Computed properties of In2AuSb3 (Imm2)

This crystal was modelled from In2GaSb3 (Imm2; itself made from InSb by substitution) by replacing Ga by Au.

How was it computed?
r2SCAN: meta-GGA DFT (VASP), gave the structure
PBEsol: plane-wave DFT (Quantum ESPRESSO), relaxed for itself
PET-OMat-S: machine-learned potential, relaxed for itself

Computing times, on virtual CPUs of a shared server
Method | k-points | One run
r2SCAN (VASP) | 8×8×8 | not given
r2SCAN (GPAW) | 8×8×8 | 10 min on 8 CPUs
PBEsol (Quantum ESPRESSO) | 8×8×8 | not given
PET-OMat-S | n/a | under 1 s on 1 CPU
One run is the wall time to compute the 6-atom cell from scratch, at fixed geometry with those k-points, plus any analysis of its bands, orbitals and charges, which differs between methods.

The density of states is a broadened average over interpolated bands, and can be 20% or more from the value at the Fermi level itself.

What does the calculation predict?
Property | r2SCAN | PBEsol | PET-OMat-S
Formation energy (eV/atom) | −0.064 | 0.053 | −0.001
Volume per atom (Å³) | 33.00 | 32.40 | 34.29
Bulk modulus (GPa) | n/a | n/a | 40
Density of states at E_F (states/eV per atom) | 0.42 | 0.44 | n/a

It has no band gap in r2SCAN.

What is known of its stability?
At 0 K, PET-OMat-S finds no imaginary vibration in a supercell of 48 atoms.

Where are the atoms?
data_In2AuSb3
_symmetry_space_group_name_H-M 'Imm2'
_symmetry_Int_Tables_number 44
_cell_length_a 4.643
_cell_length_b 14.097
_cell_length_c 6.051
_cell_angle_alpha 90
_cell_angle_beta 90
_cell_angle_gamma 90
loop_
_atom_site_label
_atom_site_fract_x
_atom_site_fract_y
_atom_site_fract_z
Au1 0 0.5 0.0022
In1 0 0.1606 0.0014
Sb1 0 0.3377 0.2282
Sb2 0 0 0.2885